Computed properties of Sr5CaNi3Si9 (Amm2)

Sr5CaNi3Si9 was built from Ba2NiSi3 (P-62m) by replacing Ba by Ca, then replacing 83.3% of the Ca by Sr in an ordered pattern.

Method
r2SCAN: meta-GGA DFT (VASP), gave the structure
PBEsol: plane-wave DFT (VASP), relaxed for itself
SevenNet-l3i5: machine-learned potential, relaxed for itself

Computing times, on virtual CPUs of a shared Intel Xeon server
Method | k-points | One run
r2SCAN (VASP) | 4×4×8 | 7.5 min on 16 CPUs
PBEsol (VASP) | 4×4×8 | 3.3 min on 12 CPUs
SevenNet-l3i5 | n/a | under 1 s on 1 CPU
One run is the wall time to compute the 18-atom cell from scratch, at fixed geometry with those k-points, plus any analysis of its bands, orbitals and charges, which differs between methods.

The properties listed below are for a state with no moment on Ni. The density of states is a broadened average over interpolated bands, and can be 20% or more from the value at the Fermi level itself.

Structure
The crystal is orthorhombic, Amm2 (No. 38), with a = 3.813 Å, b = 18.774 Å, c = 10.828 Å. Its sites are Si 4e (1/2, 0.4349, 0.4265), 2b (1/2, 0, 0.1216), 4e (1/2, 0.1547, 0.3762), 4e (1/2, 0.2676, 0.0536), 4e (1/2, 0.3957, 0.0827); Ni 2a (0, 0, 0.9889), 4d (0, 0.3365, 0.0045); Sr 4d (0, 0.1409, 0.1408), 4d (0, 0.3072, 0.3098), 2a (0, 0, 0.3843); Ca 2a (0, 0, 0.7168).

Stability
Its r2SCAN energy of mixing from Ca2NiSi3 and Sr2NiSi3 in the P-62m structure is −6 meV/atom.

Properties
Method | Formation energy (eV/atom) | Volume per atom (Å³) | Density of states within 0.4 eV of E_F (states/eV per atom)
r2SCAN | −0.533 | 21.53 | 0.31
PBEsol | −0.533 | 20.84 | 0.36
SevenNet-l3i5 | −0.480 | 21.58 | n/a

It has no band gap in r2SCAN, and the states at the Fermi level are mainly Ni d and Si p.